VB2F8 (C2/m)

The starting structure is a calculated one from the Alexandria database (agm005928845).

How was it computed?
We optimised the atoms and lattice with plane-wave r2SCAN+D3(BJ) in our DFT code, keeping the symmetry. For comparison we relaxed it with rVV10 (our DFT code) and the machine-learned potential MACE-MPA-0+D3(BJ).

Computing times, on virtual CPUs of a shared AMD EPYC server
Method | k-points | One run
r2SCAN+D3(BJ) (our DFT code) | 6×6×6 | 87 s on 1 CPU
r2SCAN+D3(BJ) (VASP) | 6×6×6 | not given
rVV10 (our DFT code) | 6×6×6 | 60 s on 1 CPU
rMS-RPBEl (VASP) | 6×6×6 | not given
r2SCAN (VASP) | 6×6×6 | not given
HSE12s (our DFT code) | 3×3×3 | 58 s on 1 CPU
HSE06+D3(BJ) (VASP) | 3×3×3 | not given
MACE-MPA-0+D3(BJ) | n/a | under 1 s on 1 CPU
PBEsol+DMFT (w2dynamics) | 8×8×8 | not given
One run is the wall time to compute the 11-atom cell from scratch, at fixed geometry with those k-points, plus any analysis of its bands, orbitals and charges, which differs between methods. DMFT's k-points and times are for primitive cells, which can have fewer atoms, and one run covers its bands and all the iterations of its loop.

r2SCAN+D3(BJ) often misses the gap of magnetic compounds like this one. Bulk VB2F8 was computed with parallel spins. At its relaxed geometry under rVV10, the lower of two antiparallel starts ends within 15 meV per magnetic atom, so the true order is left open.

Where are the atoms?
The crystal is monoclinic (C2/m). Its primitive cell in extended XYZ format, in Å:
11
Lattice="4.7248 -2.9411 -0.1056 4.7248 2.9411 -0.1056 -0.8753 0 4.7133" pbc="T T T"
B 1.292 0 3.106
B 7.282 0 1.396
F 1.204 0 1.69
F 7.37 0 2.812
F 2.576 0 3.501
F 5.998 0 1.002
F 5.271 -1.829 3.502
F 3.303 1.829 1
F 3.303 -1.829 1
F 5.271 1.829 3.502
V 0 0 0

V has 6 F at 2.08 to 2.12 Å; B has 4 F at 1.34 to 1.43 Å.

What does the calculation predict?
Formation energy (eV/atom): r2SCAN+D3(BJ) gives −3.000, rVV10 gives −2.765
Bulk modulus (GPa): rVV10 gives 18, MACE-MPA-0+D3(BJ) gives 25
Shear modulus (GPa): rVV10 gives 8, MACE-MPA-0+D3(BJ) gives 10

What is known of its stability?
At 0 K, rVV10 finds no imaginary vibration at the zone centre.